Computed properties of BaSrLa2V2O8 (Amm2)

This crystal was modelled from SrLaVO4 (I4mm) by rearranging the Sr and La atoms into a pattern of space group Cmmm, then relaxing it anew from a structure of space group Cmcm, then replacing 50% of the Sr by Ba in an ordered pattern.

Method
Structure relaxed by r2SCAN in our DFT code. Relaxed separately: PBEsol (our DFT code).

Computing times, on virtual CPUs of a shared AMD EPYC server
Method | k-points | One run
r2SCAN (our DFT code) | 6×6×6 | 2.6 min on 2 CPUs
r2SCAN (VASP) | 6×6×6 | not given
PBEsol (our DFT code) | 6×6×6 | 2.9 min on 1 CPU
r2SCAN (our DFT code, second run) | 6×6×6 | 3.4 min on 1 CPU
HSE06 (our DFT code) | 6×6×6 | 3 min on 12 CPUs
HSEsol (our DFT code) | 6×6×6 | 2.3 min on 12 CPUs
PBEsol+DMFT (w2dynamics) | 8×6×8 | not given
One run is the wall time to compute the 14-atom cell from scratch, at fixed geometry with those k-points, plus any analysis of its bands, orbitals and charges, which differs between methods. DMFT's k-points and times are for primitive cells, which can have fewer atoms, and one run covers its bands and all the iterations of its loop.

A machine-learned potential finds that this structure, once disturbed, distorts and gains at least 13 meV per atom. r2SCAN tends to overstate a metal's moments. r2SCAN often misses the gap of magnetic compounds like this one. The density of states is a broadened average over interpolated bands, and can be 20% or more from the value at the Fermi level itself. Bulk BaSrLa2V2O8 was computed with parallel spins. At its relaxed geometry under PBEsol, the lower of two antiparallel starts ends within 15 meV per magnetic atom, so the true order is left open. The k-mesh alone can make changes of about 3% in the density of states, so its trend here is hardly resolved.

Structure
The crystal is orthorhombic (Amm2). Its primitive cell in POSCAR format:
BaSrLa2V2O8
1.0
2.7485 -6.3972 0
2.7485 6.3972 0
0 0 5.5158
O V Ba Sr La
8 2 1 1 2
Direct
0.4257 0.5743 0.75
0.5751 0.4249 0.25
0.094 0.906 0.75
0.911 0.089 0.25
0 0.5048 0.497
0 0.5048 0.003
0.4952 0 0.497
0.4952 0 0.003
0.2488 0.7512 0.75
0.75 0.25 0.25
0.8987 0.1013 0.75
0.1054 0.8946 0.25
0.6118 0.3882 0.75
0.3891 0.6109 0.25

Stability
At 0 K, the machine-learned potential MACE-MPA-0 finds it unstable, with imaginary vibration at the zone centre (down to 118i cm⁻¹).

Properties
Property | r2SCAN | PBEsol
Formation energy (eV/atom) | −3.172 | −2.935
Spin moment per atom (μB) | 0.29 | 0.26
Volume per atom (Å³) | 13.85 | 13.44
Density of states within 0.4 eV of E_F (states/eV per atom) | 0.24 | 0.34

It has no band gap in r2SCAN, and the states at the Fermi level are mainly V d. Dynamical mean-field theory (PBEsol+DMFT in w2dynamics; U = 5.8 eV and J = 0.64 eV on V d; a static U of 8 eV on O p; no 4f states) describes the paramagnet at 600 K. Such results depend on U and J, and some true Mott insulators stay metals. The paramagnet is a bad metal, in which d electrons of V scatter too strongly to form quasiparticles, so it has no mass enhancement. It has unscreened d moments of up to 1.9 μB.